Relaxed structures: BaMoO4

Biaxial strain was applied to BaMoO4 in the (001) plane. Positive strain is tensile. The atoms and the rest of the lattice relaxed, so that the only stress is the imposed one.

BaMoO4 (I41/a), relaxed in HSE06 (VASP):
{"group": "I4_1/a", "origin": 2, "cell": {"a": 5.622, "c": 12.783}, "sites": [["Ba", "4b", 0, 0.25, 0.625], ["Mo", "4a", 0, 0.25, 0.125], ["O", "16f", 0.1184, 0.4818, 0.2017]]}

BaMoO4 (I41/a), -3% biaxial strain in the (001) plane, relaxed in HSE06 (VASP):
{"group": "I4_1/a", "origin": 2, "cell": {"a": 5.454, "c": 13.183}, "sites": [["Ba", "4b", 0, 0.25, 0.625], ["Mo", "4a", 0, 0.25, 0.125], ["O", "16f", 0.1165, 0.4891, 0.2003]]}

BaMoO4 (I41/a), -3% biaxial strain in the (001) plane, relaxed in PBEsol (Quantum ESPRESSO):
{"group": "I4_1/a", "origin": 2, "cell": {"a": 5.412, "c": 13.076}, "sites": [["Ba", "4b", 0, 0.25, 0.625], ["Mo", "4a", 0, 0.25, 0.125], ["O", "16f", 0.1186, 0.4915, 0.2017]]}

BaMoO4 (I41/a), -3% biaxial strain in the (001) plane, relaxed in r2SCAN (VASP):
{"group": "I4_1/a", "origin": 2, "cell": {"a": 5.451, "c": 13.145}, "sites": [["Ba", "4b", 0, 0.25, 0.625], ["Mo", "4a", 0, 0.25, 0.125], ["O", "16f", 0.1177, 0.4903, 0.2014]]}

BaMoO4 (I41/a), -1.5% biaxial strain in the (001) plane, relaxed in HSE06 (VASP):
{"group": "I4_1/a", "origin": 2, "cell": {"a": 5.538, "c": 12.978}, "sites": [["Ba", "4b", 0, 0.25, 0.625], ["Mo", "4a", 0, 0.25, 0.125], ["O", "16f", 0.118, 0.4852, 0.201]]}

BaMoO4 (I41/a), -1.5% biaxial strain in the (001) plane, relaxed in PBEsol (Quantum ESPRESSO):
{"group": "I4_1/a", "origin": 2, "cell": {"a": 5.496, "c": 12.859}, "sites": [["Ba", "4b", 0, 0.25, 0.625], ["Mo", "4a", 0, 0.25, 0.125], ["O", "16f", 0.1216, 0.487, 0.2024]]}

BaMoO4 (I41/a), +1.5% biaxial strain in the (001) plane, relaxed in HSE06 (VASP):
{"group": "I4_1/a", "origin": 2, "cell": {"a": 5.707, "c": 12.594}, "sites": [["Ba", "4b", 0, 0.25, 0.625], ["Mo", "4a", 0, 0.25, 0.125], ["O", "16f", 0.1178, 0.4786, 0.2026]]}

BaMoO4 (I41/a), +1.5% biaxial strain in the (001) plane, relaxed in PBEsol (Quantum ESPRESSO):
{"group": "I4_1/a", "origin": 2, "cell": {"a": 5.663, "c": 12.455}, "sites": [["Ba", "4b", 0, 0.25, 0.625], ["Mo", "4a", 0, 0.25, 0.125], ["O", "16f", 0.1239, 0.4795, 0.204]]}

BaMoO4 (I41/a), +3% biaxial strain in the (001) plane, relaxed in HSE06 (VASP):
{"group": "I4_1/a", "origin": 2, "cell": {"a": 5.791, "c": 12.416}, "sites": [["Ba", "4b", 0, 0.25, 0.625], ["Mo", "4a", 0, 0.25, 0.125], ["O", "16f", 0.116, 0.4759, 0.2036]]}

BaMoO4 (I41/a), +3% biaxial strain in the (001) plane, relaxed in PBEsol (Quantum ESPRESSO):
{"group": "I4_1/a", "origin": 2, "cell": {"a": 5.747, "c": 12.27}, "sites": [["Ba", "4b", 0, 0.25, 0.625], ["Mo", "4a", 0, 0.25, 0.125], ["O", "16f", 0.1232, 0.4764, 0.2049]]}

BaMoO4 (I41/a), +3% biaxial strain in the (001) plane, relaxed in r2SCAN (VASP):
{"group": "I4_1/a", "origin": 2, "cell": {"a": 5.789, "c": 12.349}, "sites": [["Ba", "4b", 0, 0.25, 0.625], ["Mo", "4a", 0, 0.25, 0.125], ["O", "16f", 0.1217, 0.4755, 0.2046]]}

BaMoO4 (I41/a), +3% biaxial strain in the (001) plane, other dimensions held, relaxed in HSE06 (VASP):
{"group": "I4_1/a", "origin": 2, "cell": {"a": 5.791, "c": 12.783}, "sites": [["Ba", "4b", 0, 0.25, 0.625], ["Mo", "4a", 0, 0.25, 0.125], ["O", "16f", 0.1116, 0.478, 0.2016]]}

BaMoO4 (I41/a), +3% biaxial strain in the (001) plane, other dimensions held, relaxed in PBEsol (Quantum ESPRESSO):
{"group": "I4_1/a", "origin": 2, "cell": {"a": 5.747, "c": 12.652}, "sites": [["Ba", "4b", 0, 0.25, 0.625], ["Mo", "4a", 0, 0.25, 0.125], ["O", "16f", 0.1171, 0.4794, 0.2028]]}

BaMoO4 (I41/a), +3% biaxial strain in the (001) plane, other dimensions held, relaxed in r2SCAN (VASP):
{"group": "I4_1/a", "origin": 2, "cell": {"a": 5.789, "c": 12.726}, "sites": [["Ba", "4b", 0, 0.25, 0.625], ["Mo", "4a", 0, 0.25, 0.125], ["O", "16f", 0.1158, 0.4784, 0.2026]]}
